Relaxed structures: WTaS2Se2

Shear strain was applied to WTaS2Se2 between [11-20] and [0001]. The strain is the decrease of the right angle between them, in hundredths of a radian. Indices refer to the conventional cell of the ordered crystal (P-6m2). Only the atoms relaxed in the strained cells.

WTaS2Se2 (P-6m2), +1.12% shear strain between [11-20] and [0001], relaxed in PBE+D3(BJ) (VASP):
{"group": "C2", "cell": {"a": 3.283, "b": 5.687, "c": 12.401, "beta": 90.64}, "sites": [["S", "4c", 0.005, 0.3337, 0.6234], ["Se", "4c", 0.0055, 0.6663, 0.1397], ["Ta", "2a", 0, 0.3329, 0], ["W", "2b", 0, 0.6671, 0.5]]}

WTaS2Se2 (P-6m2), +2.25% shear strain between [11-20] and [0001], relaxed in PBE+D3(BJ) (VASP):
{"group": "C2", "cell": {"a": 3.283, "b": 5.687, "c": 12.401, "beta": 91.29}, "sites": [["S", "4c", 0.01, 0.3352, 0.6234], ["Se", "4c", 0.0111, 0.6648, 0.1397], ["Ta", "2a", 0, 0.3315, 0], ["W", "2b", 0, 0.6686, 0.5]]}

WTaS2Se2 (P-6m2), +3.38% shear strain between [11-20] and [0001], relaxed in PBE+D3(BJ) (VASP):
{"group": "C2", "cell": {"a": 3.284, "b": 5.687, "c": 12.402, "beta": 91.94}, "sites": [["S", "4c", 0.015, 0.3374, 0.6234], ["Se", "4c", 0.0168, 0.6626, 0.1397], ["Ta", "2a", 0, 0.3293, 0], ["W", "2b", 0, 0.6708, 0.5]]}
